Relaxed structures: RuRh2Al3

One point defect at a time was put into RuRh2Al3: Al vacancy (14-fold site); Rh-on-Ru antisite. The perfect cell has 24 atoms. Its lattice was held, and the atoms relaxed.

A neutral Al vacancy (14-fold site) in RuRh2Al3 (P4/mmm), 24-atom cell, relaxed in r2SCAN:
{"group": "I4mm", "cell": {"a": 5.96, "c": 17.839}, "sites": [["Al", "2a", 0, 0, 0.1678], ["Al", "2a", 0, 0, 0.4972], ["Al", "2a", 0, 0, 0.6727], ["Al", "2a", 0, 0, 0.8304], ["Al", "2a", 0, 0, 0.9967], ["Al", "4b", 0, 0.5, 0.1692], ["Al", "4b", 0, 0.5, 0.3327], ["Al", "4b", 0, 0.5, 0.4987], ["Rh", "8c", 0.2491, 0.2491, 0.5828], ["Rh", "8c", 0.2493, 0.2493, 0.4165], ["Ru", "8c", 0.244, 0.244, 0.2514]]}

A neutral Al vacancy (14-fold site) in RuRh2Al3 (P4/mmm), 24-atom cell, relaxed in PBEsol:
{"group": "I4mm", "cell": {"a": 5.946, "c": 17.815}, "sites": [["Al", "2a", 0, 0, 0.1675], ["Al", "2a", 0, 0, 0.4971], ["Al", "2a", 0, 0, 0.6725], ["Al", "2a", 0, 0, 0.8306], ["Al", "2a", 0, 0, 0.9967], ["Al", "4b", 0, 0.5, 0.1691], ["Al", "4b", 0, 0.5, 0.333], ["Al", "4b", 0, 0.5, 0.4988], ["Rh", "8c", 0.249, 0.249, 0.5828], ["Rh", "8c", 0.2491, 0.2491, 0.4164], ["Ru", "8c", 0.2436, 0.2436, 0.2515]]}

A neutral Rh-on-Ru antisite in RuRh2Al3 (P4/mmm), 24-atom cell, relaxed in r2SCAN:
{"group": "I4/mmm", "cell": {"a": 5.96, "c": 17.839}, "sites": [["Al", "8f", 0.25, 0.25, 0.25], ["Al", "16m", 0.2479, 0.2479, 0.4194], ["Rh", "2a", 0, 0, 0], ["Rh", "4e", 0, 0, 0.1661], ["Rh", "4e", 0, 0, 0.3319], ["Rh", "8g", 0, 0.5, 0.1672], ["Ru", "2b", 0, 0, 0.5], ["Ru", "4c", 0, 0.5, 0]]}

A neutral Rh-on-Ru antisite in RuRh2Al3 (P4/mmm), 24-atom cell, relaxed in PBEsol:
{"group": "I4/mmm", "cell": {"a": 5.946, "c": 17.815}, "sites": [["Al", "8f", 0.25, 0.25, 0.25], ["Al", "16m", 0.248, 0.248, 0.4192], ["Rh", "2a", 0, 0, 0], ["Rh", "4e", 0, 0, 0.1662], ["Rh", "4e", 0, 0, 0.3319], ["Rh", "8g", 0, 0.5, 0.1672], ["Ru", "2b", 0, 0, 0.5], ["Ru", "4c", 0, 0.5, 0]]}
